Relaxed structures: Ca2HgO2I2

In Ca2HgO2I2, every Hg atom was replaced by Mg, Zn or Cd. Each began in the structure of Ca2HgO2I2, and the atoms and the lattice relaxed within its symmetry.

Ca2HgO2I2 (C2/m), unstable to distortion according to a learned potential, relaxed in PBEsol+D3(BJ) (GPAW):
{"group": "C2/m", "cell": {"a": 11.845, "b": 3.916, "c": 8.158, "beta": 124.92}, "sites": [["Ca", "4i", 0.1943, 0, 0.7903], ["Hg", "2a", 0, 0, 0], ["I", "4i", 0.0812, 0.5, 0.3702], ["O", "4i", 0.1959, 0, 0.0723]]}

Ca2HgO2I2 (C2/m), unstable to distortion according to a learned potential, relaxed in LAK (VASP):
{"group": "C2/m", "cell": {"a": 12.024, "b": 4.066, "c": 8.895, "beta": 124.0}, "sites": [["Ca", "4i", 0.1951, 0, 0.8076], ["Hg", "2a", 0, 0, 0], ["I", "4i", 0.0732, 0.5, 0.3571], ["O", "4i", 0.1966, 0, 0.0714]]}

Ca2HgO2I2 (C2/m), unstable to distortion according to a learned potential, relaxed in LDA (SIESTA):
{"group": "C2/m", "cell": {"a": 11.773, "b": 3.933, "c": 8.118, "beta": 124.37}, "sites": [["Ca", "4i", 0.1978, 0, 0.7957], ["Hg", "2a", 0, 0, 0], ["I", "4i", 0.0786, 0.5, 0.3627], ["O", "4i", 0.1978, 0, 0.074]]}

Ca2MgO2I2 (C2/m), relaxed in PBEsol (VASP) (doubtful: two programs disagree under PBEsol):
{"group": "C2/m", "cell": {"a": 11.733, "b": 3.936, "c": 7.961, "beta": 122.42}, "sites": [["Ca", "4i", 0.2076, 0, 0.8069], ["I", "4i", 0.0702, 0.5, 0.3371], ["Mg", "2a", 0, 0, 0], ["O", "4i", 0.1844, 0, 0.0697]]}

Ca2MgO2I2 (C2/m), relaxed in PBEsol+D3(BJ) (GPAW):
{"group": "C2/m", "cell": {"a": 11.682, "b": 3.881, "c": 7.75, "beta": 123.5}, "sites": [["Ca", "4i", 0.2033, 0, 0.7979], ["I", "4i", 0.0748, 0.5, 0.3454], ["Mg", "2a", 0, 0, 0], ["O", "4i", 0.1853, 0, 0.0718]]}

Ca2ZnO2I2 (C2/m), relaxed in PBEsol (VASP):
{"group": "C2/m", "cell": {"a": 11.303, "b": 3.963, "c": 8.107, "beta": 122.35}, "sites": [["Ca", "4i", 0.2054, 0, 0.8035], ["I", "4i", 0.0721, 0.5, 0.3434], ["O", "4i", 0.1831, 0, 0.0675], ["Zn", "2a", 0, 0, 0]]}

Ca2CdO2I2 (C2/m), relaxed in PBEsol (VASP):
{"group": "C2/m", "cell": {"a": 12.069, "b": 3.963, "c": 8.11, "beta": 123.58}, "sites": [["Ca", "4i", 0.2015, 0, 0.8016], ["Cd", "2a", 0, 0, 0], ["I", "4i", 0.0747, 0.5, 0.3509], ["O", "4i", 0.1957, 0, 0.0755]]}

Ca2CdO2I2 (C2/m), relaxed in PBEsol+D3(BJ) (GPAW):
{"group": "C2/m", "cell": {"a": 11.941, "b": 3.908, "c": 7.937, "beta": 124.27}, "sites": [["Ca", "4i", 0.1981, 0, 0.794], ["Cd", "2a", 0, 0, 0], ["I", "4i", 0.0782, 0.5, 0.358], ["O", "4i", 0.1954, 0, 0.0761]]}

Ca2CdO2I2 (C2/m), relaxed in LAK (VASP):
{"group": "C2/m", "cell": {"a": 12.251, "b": 4.056, "c": 8.461, "beta": 123.15}, "sites": [["Ca", "4i", 0.2026, 0, 0.8092], ["Cd", "2a", 0, 0, 0], ["I", "4i", 0.0719, 0.5, 0.3455], ["O", "4i", 0.1957, 0, 0.0749]]}

Ca2CdO2I2 (C2/m), relaxed in LDA (SIESTA):
{"group": "C2/m", "cell": {"a": 11.915, "b": 3.918, "c": 7.974, "beta": 123.92}, "sites": [["Ca", "4i", 0.2001, 0, 0.7987], ["Cd", "2a", 0, 0, 0], ["I", "4i", 0.0764, 0.5, 0.3535], ["O", "4i", 0.1965, 0, 0.0761]]}
